Computed properties of VTa2NbO8 (Pmmm)

The starting structure is that of NbO2 (P4_2/mnm), with 1/2 of the Nb replaced by Ta and 1/4 of the Nb replaced by V in one ordered arrangement.

We optimised the atoms and lattice with plane-wave PBEsol in Quantum ESPRESSO, keeping the symmetry. We then ran local-orbital PBE+U (GPAW; U = 3.25 eV on V 3d) and r2SCAN (VASP) on the result.

Computing times, on virtual CPUs of a shared server
Method | k-points | One run
PBEsol (Quantum ESPRESSO) | 11×5×5 | 2 min on 16 CPUs
PBE+U (GPAW) | 11×5×5 | not given
r2SCAN (VASP) | 11×5×5 | not given
HSE06 (VASP) | 6×3×3 | not given
One run is the wall time to compute the 12-atom cell from scratch, at fixed geometry with those k-points, plus any analysis of its bands, orbitals and charges, which differs between methods.

A machine-learned potential finds that this structure, once disturbed, distorts and gains at least 26 meV per atom. The density of states is a broadened average over interpolated bands, and can be 20% or more from the value at the Fermi level itself. The spins were started parallel, and another order may lie lower.

Method | Formation energy (eV/atom) | Spin moment per atom (μB) | Volume per atom (Å³) | Density of states within 0.4 eV of E_F (states/eV per atom)
PBEsol | −2.632 | 0.20 | 11.36 | 0.49
PBE+U | n/a | 0.18 | n/a | 0.31
r2SCAN | n/a | 0.22 | n/a | 0.39

It has no band gap in PBEsol, and the states at the Fermi level are mainly V d, Ta d and Nb d.

The crystal is orthorhombic (Pmmm). Its primitive cell in POSCAR format:
VTa2NbO8
1.0
2.9663 0 0
0 6.7543 0
0 0 6.8034
O V Nb Ta
8 1 1 2
Direct
0 0 0.2952
0.5 0.2961 0.5
0 0 0.7048
0.5 0.7039 0.5
0 0.5 0.8019
0.5 0.7926 0
0 0.5 0.1981
0.5 0.2074 0
0 0.5 0.5
0 0 0
0.5 0 0.5
0.5 0.5 0